Relaxed structures: Cs2TlCl5

In Cs2TlCl5, a fraction x of the Cs atoms was replaced by Rb. Every composition used one cell of 16 atoms with 4 of these sites, and the atoms and the lattice relaxed.

Cs3RbTl2Cl10 (Pmm2), unstable to distortion according to a learned potential, relaxed in PBEsol (VASP):
{"group": "Pmm2", "cell": {"a": 7.673, "b": 7.678, "c": 9.527}, "sites": [["Cl", "1a", 0, 0, 0.0522], ["Cl", "1d", 0.5, 0.5, 0.5454], ["Cl", "4i", 0.229, 0.2312, 0.7418], ["Cl", "4i", 0.2686, 0.272, 0.2331], ["Cs", "1b", 0, 0.5, 0.4985], ["Cs", "1c", 0.5, 0, 0.4981], ["Cs", "1c", 0.5, 0, 0.9964], ["Rb", "1b", 0, 0.5, 0.0035], ["Tl", "1a", 0, 0, 0.7943], ["Tl", "1d", 0.5, 0.5, 0.2866]]}

Cs3RbTl2Cl10 (Pmm2), unstable to distortion according to a learned potential, relaxed in r2SCAN (VASP):
{"group": "Pmm2", "cell": {"a": 7.73, "b": 7.747, "c": 9.696}, "sites": [["Cl", "1a", 0, 0, 0.9522], ["Cl", "1d", 0.5, 0.5, 0.4598], ["Cl", "4i", 0.2311, 0.2278, 0.256], ["Cl", "4i", 0.2727, 0.2695, 0.7661], ["Cs", "1b", 0, 0.5, 0.0037], ["Cs", "1b", 0, 0.5, 0.5016], ["Cs", "1c", 0.5, 0, 0.502], ["Rb", "1c", 0.5, 0, 0.9971], ["Tl", "1a", 0, 0, 0.2059], ["Tl", "1d", 0.5, 0.5, 0.7148]]}

CsRbTlCl5 (Imm2), relaxed in HSE06 (VASP):
{"group": "Imm2", "cell": {"a": 7.834, "b": 7.863, "c": 9.704}, "sites": [["Cl", "2a", 0, 0, 0.0416], ["Cl", "8e", 0.2256, 0.2234, 0.7362], ["Cs", "2b", 0, 0.5, 0.5003], ["Rb", "2b", 0, 0.5, 0.0115], ["Tl", "2a", 0, 0, 0.7892]]}

CsRbTlCl5 (Imm2), relaxed in PBEsol (VASP):
{"group": "Imm2", "cell": {"a": 7.646, "b": 7.66, "c": 9.448}, "sites": [["Cl", "2a", 0, 0, 0.0499], ["Cl", "8e", 0.2313, 0.2298, 0.7365], ["Cs", "2b", 0, 0.5, 0.4969], ["Rb", "2b", 0, 0.5, 0.0048], ["Tl", "2a", 0, 0, 0.7897]]}

CsRbTlCl5 (Imm2), relaxed in r2SCAN (VASP):
{"group": "Imm2", "cell": {"a": 7.689, "b": 7.725, "c": 9.61}, "sites": [["Cl", "2a", 0, 0, 0.9549], ["Cl", "8e", 0.23, 0.2301, 0.2618], ["Cs", "2b", 0, 0.5, 0.0039], ["Rb", "2b", 0, 0.5, 0.4956], ["Tl", "2a", 0, 0, 0.2111]]}

CsRb3Tl2Cl10 (Pmm2), unstable to distortion according to a learned potential, relaxed in PBEsol (VASP):
{"group": "Pmm2", "cell": {"a": 7.634, "b": 7.638, "c": 9.303}, "sites": [["Cl", "1a", 0, 0, 0.9505], ["Cl", "1d", 0.5, 0.5, 0.4427], ["Cl", "4i", 0.2297, 0.2318, 0.2693], ["Cl", "4i", 0.267, 0.2704, 0.7589], ["Cs", "1c", 0.5, 0, 0.0042], ["Rb", "1b", 0, 0.5, 0.4993], ["Rb", "1b", 0, 0.5, 0.9955], ["Rb", "1c", 0.5, 0, 0.4998], ["Tl", "1a", 0, 0, 0.215], ["Tl", "1d", 0.5, 0.5, 0.7059]]}

CsRb3Tl2Cl10 (Pmm2), unstable to distortion according to a learned potential, relaxed in r2SCAN (VASP):
{"group": "Pmm2", "cell": {"a": 7.677, "b": 7.7, "c": 9.445}, "sites": [["Cl", "1a", 0, 0, 0.0445], ["Cl", "1d", 0.5, 0.5, 0.5529], ["Cl", "4i", 0.2318, 0.2286, 0.7317], ["Cl", "4i", 0.2706, 0.2675, 0.2433], ["Cs", "1b", 0, 0.5, 0.9958], ["Rb", "1b", 0, 0.5, 0.5003], ["Rb", "1c", 0.5, 0, 0.0039], ["Rb", "1c", 0.5, 0, 0.4999], ["Tl", "1a", 0, 0, 0.7835], ["Tl", "1d", 0.5, 0.5, 0.2935]]}

Rb2TlCl5 (I4mm), relaxed in PBEsol (VASP):
{"group": "I4mm", "cell": {"a": 7.616, "c": 9.182}, "sites": [["Cl", "2a", 0, 0, 0.944], ["Cl", "8c", 0.2316, 0.2316, 0.2647], ["Rb", "4b", 0, 0.5, 0.4996], ["Tl", "2a", 0, 0, 0.2109]]}
